Relaxed structures: Co4CN

In Co4CN, every N atom was replaced by O or P. Each began in the structure of Co4CN, and the atoms and the lattice relaxed within its symmetry.

Co4CN (Fdd2), relaxed in PBEsol (VASP):
{"group": "Fdd2", "cell": {"a": 8.533, "b": 8.798, "c": 5.64}, "sites": [["C", "8a", 0, 0, 0.9999], ["Co", "16b", 0.1161, 0.4168, 0.7526], ["Co", "16b", 0.1176, 0.4188, 0.2474], ["N", "8a", 0, 0, 0.5002]]}

Co4CO (Fdd2), held on the lattice of Co4CN, spin-polarized, relaxed in PBEsol (VASP):
{"group": "Fdd2", "cell": {"a": 8.532, "b": 8.798, "c": 5.64}, "sites": [["C", "8a", 0, 0, 0.9991], ["Co", "16b", 0.1202, 0.4194, 0.7428], ["Co", "16b", 0.1248, 0.4203, 0.255], ["O", "8a", 0, 0, 0.5052]]}
